Computed properties of Mg3GeO (Pm-3m)

This crystal was modelled from Ca3GeO (Pm-3m) by replacing Ca by Mg.

Our DFT code relaxed the cell in r2SCAN, with our DFT code's soft PAW datasets, plane waves to 500 eV, Gaussian smearing of 0.1 eV. That geometry also served for RPA@r2SCAN (VASP). A copy was also relaxed with PBEsol (our DFT code).

Computing times, on virtual CPUs of a shared AMD EPYC server
Method | k-points | One run
r2SCAN (our DFT code) | 9×9×9 | 18 s on 1 CPU
r2SCAN (GPAW) | 9×9×9 | not given
PBEsol (our DFT code) | 9×9×9 | 15 s on 1 CPU
rMGGAC (VASP) | 9×9×9 | not given
r2SCAN (our DFT code, second run) | 9×9×9 | 32 s on 1 CPU
HSE06 (our DFT code) | 9×9×9 | 27 s on 6 CPUs
RPA@r2SCAN (VASP) | n/a | not given
One run is the wall time to compute the 5-atom cell from scratch, at fixed geometry with those k-points, plus any analysis of its bands, orbitals and charges, which differs between methods. The RPA's time for a cell covers about twenty starts of its program, on the primitive cell and several k-meshes, which count as one run.

The RPA's numerical error is about 5 meV per atom in a crystal with a clear gap and 15 in one without, or at times three times that, so it doesn't resolve smaller differences.

data_Mg3GeO
_symmetry_space_group_name_H-M 'Pm-3m'
_symmetry_Int_Tables_number 221
_cell_length_a 4.198
_cell_length_b 4.198
_cell_length_c 4.198
_cell_angle_alpha 90
_cell_angle_beta 90
_cell_angle_gamma 90
loop_
_atom_site_label
_atom_site_fract_x
_atom_site_fract_y
_atom_site_fract_z
O1 0.5 0.5 0.5
Mg1 0 0.5 0.5
Ge1 0 0 0

Mg has 4 Ge at 2.97 and 2 O at 2.10 Å.

Formation energy (eV/atom): r2SCAN gives −1.195, PBEsol gives −1.120, RPA@r2SCAN gives −1.245
Volume per atom (Å³): r2SCAN gives 14.79, PBEsol gives 14.91
Bulk modulus (GPa): PBEsol gives 80
Shear modulus (GPa): PBEsol gives 61
Debye temperature from elasticity (K): PBEsol gives 548
Highest TO phonon at Γ (cm⁻¹): PBEsol gives 419

It has no band gap in r2SCAN. It has none in HSE06 either.

At 0 K, PBEsol finds no imaginary vibration at the zone centre.